Relaxed structures: Ba8RhPtAg2

One point defect at a time was put into Ba8RhPtAg2: Rh-on-Ag antisite; Ba vacancy (next to 2 Ag and 1 Rh). The perfect cell has 24 atoms. Its lattice was held, and the atoms relaxed.

Ba8RhPtAg2 (P2/m), relaxed in r2SCAN:
{"group": "P2/m", "cell": {"a": 7.659, "b": 9.429, "c": 7.782, "beta": 90.67}, "sites": [["Ag", "2l", 0.5, 0.2461, 0.5], ["Ba", "2m", 0.258, 0, 0.2978], ["Ba", "2n", 0.2673, 0.5, 0.305], ["Ba", "4o", 0.2069, 0.2453, 0.8285], ["Pt", "1b", 0, 0.5, 0], ["Rh", "1a", 0, 0, 0]]}

Ba8RhPtAg2 (P2/m), relaxed in PBEsol:
{"group": "P2/m", "cell": {"a": 7.444, "b": 9.217, "c": 7.642, "beta": 90.6}, "sites": [["Ag", "2l", 0.5, 0.2457, 0.5], ["Ba", "2m", 0.249, 0, 0.3082], ["Ba", "2n", 0.2588, 0.5, 0.3145], ["Ba", "4o", 0.2167, 0.2453, 0.8364], ["Pt", "1b", 0, 0.5, 0], ["Rh", "1a", 0, 0, 0]]}

A neutral Rh-on-Ag antisite in Ba8RhPtAg2 (P2/m), 24-atom cell, relaxed in r2SCAN:
24
Lattice="-7.5808 0 -7.768 7.7369 0 -7.7943 7.6588 -9.429 -0.0131" pbc="T T T"
Ba 6.264 -7.128 -14.196
Ba 2.21 -4.71 -13.254
Ba 9.951 -9.254 -13.192
Ag 3.946 -7.118 -11.678
Ag 3.946 -2.336 -11.678
Ba 5.683 -4.71 -10.103
Ba -1.898 -0.014 -10.023
Ba 9.415 -7.092 -9.297
Ba 1.629 -7.128 -9.161
Ba 1.61 -2.375 -9.132
Rh 0.078 -9.346 -7.781
Pt 0.078 -4.783 -7.781
Pt 7.737 -4.698 -7.794
Rh 0.078 -0.082 -7.781
Ba -1.454 -2.375 -6.43
Ba 6.205 -2.246 -6.438
Ba 6.058 -7.092 -6.291
Ba 2.054 -0.014 -5.54
Ba 2.261 -4.896 -5.356
Rh 3.868 -7.037 -3.897
Ag 3.868 -2.318 -3.897
Ba 5.522 -9.254 -2.397
Ba 5.475 -4.896 -2.438
Ba 1.532 -2.246 -1.356

A neutral Rh-on-Ag antisite in Ba8RhPtAg2 (P2/m), 24-atom cell, relaxed in PBEsol:
24
Lattice="-7.3723 0 -7.6333 7.5148 0 -7.6501 7.4435 -9.2171 -0.0084" pbc="T T T"
Ba 5.989 -6.965 -14.013
Ba 9.578 -9.05 -12.863
Ba 2.051 -4.604 -12.916
Ag 3.829 -6.958 -11.467
Ag 3.829 -2.281 -11.467
Ba 5.606 -4.604 -10.017
Ba -1.756 -0.013 -9.958
Ba 9.228 -6.937 -9.031
Ba 1.669 -6.965 -8.92
Ba 1.654 -2.313 -8.886
Pt 7.515 -4.603 -7.65
Rh 0.071 -9.146 -7.642
Pt 0.071 -4.668 -7.642
Rh 0.071 -0.054 -7.642
Ba -1.512 -2.313 -6.397
Ba 5.938 -2.204 -6.398
Ba 5.801 -6.937 -6.269
Ba 1.899 -0.013 -5.325
Ba 2.107 -4.779 -5.182
Rh 3.757 -6.897 -3.825
Ag 3.757 -2.268 -3.825
Ba 5.408 -4.779 -2.468
Ba 5.451 -9.05 -2.437
Ba 1.576 -2.204 -1.252

A neutral Ba vacancy (next to 2 Ag and 1 Rh) in Ba8RhPtAg2 (P2/m), 24-atom cell, relaxed in r2SCAN:
23
Lattice="-7.5808 0 -7.768 7.7369 0 -7.7943 7.6588 -9.429 -0.0131" pbc="T T T"
Ba 6.337 -7.163 -14.159
Ba 2.222 -4.663 -13.107
Ag 3.458 -1.47 -12.125
Ag 4.033 -7.056 -11.561
Ba 5.739 -4.545 -10.133
Ba -1.7 0 -10.124
Ba 9.391 -7.117 -9.124
Ba 1.732 -2.312 -9.111
Ba 1.774 -7.194 -8.937
Rh 0.115 0 -7.772
Pt 0.132 -4.746 -7.732
Pt 7.791 -4.683 -7.745
Ba 6.133 -7.13 -6.467
Ba -1.526 -2.299 -6.454
Ba 6.259 -2.266 -6.378
Ba 2.11 0 -5.361
Ba 2.144 -4.766 -5.325
Ag 3.38 -7.959 -4.343
Ag 3.955 -2.373 -3.779
Ba 5.661 -4.884 -2.352
Ba -1.917 0 -2.381
Ba 1.696 -2.235 -1.156
Rh -0.243 0 -0.289

A neutral Ba vacancy (next to 2 Ag and 1 Rh) in Ba8RhPtAg2 (P2/m), 24-atom cell, relaxed in PBEsol:
23
Lattice="-7.3723 0 -7.6333 7.5148 0 -7.6501 7.4435 -9.2171 -0.0084" pbc="T T T"
Ba 6.07 -7 -13.949
Ba 2.091 -4.566 -12.789
Ag 3.274 -1.421 -11.948
Ag 3.917 -6.911 -11.315
Ba -1.511 0 -10.058
Ba 5.632 -4.434 -10.007
Ba 9.214 -6.95 -8.889
Ba 1.77 -2.267 -8.881
Ba 1.781 -7.047 -8.691
Pt 0.126 -4.637 -7.589
Pt 7.57 -4.58 -7.597
Rh 0.134 0 -7.618
Ba 5.895 -6.976 -6.409
Ba -1.548 -2.241 -6.401
Ba 5.999 -2.217 -6.308
Ba 1.991 0 -5.179
Ba 2.02 -4.652 -5.147
Ag 3.202 -7.796 -4.306
Ag 3.846 -2.306 -3.674
Ba -1.835 0 -2.452
Ba 5.561 -4.783 -2.365
Ba 1.71 -2.17 -1.05
Rh -0.26 0 -0.277
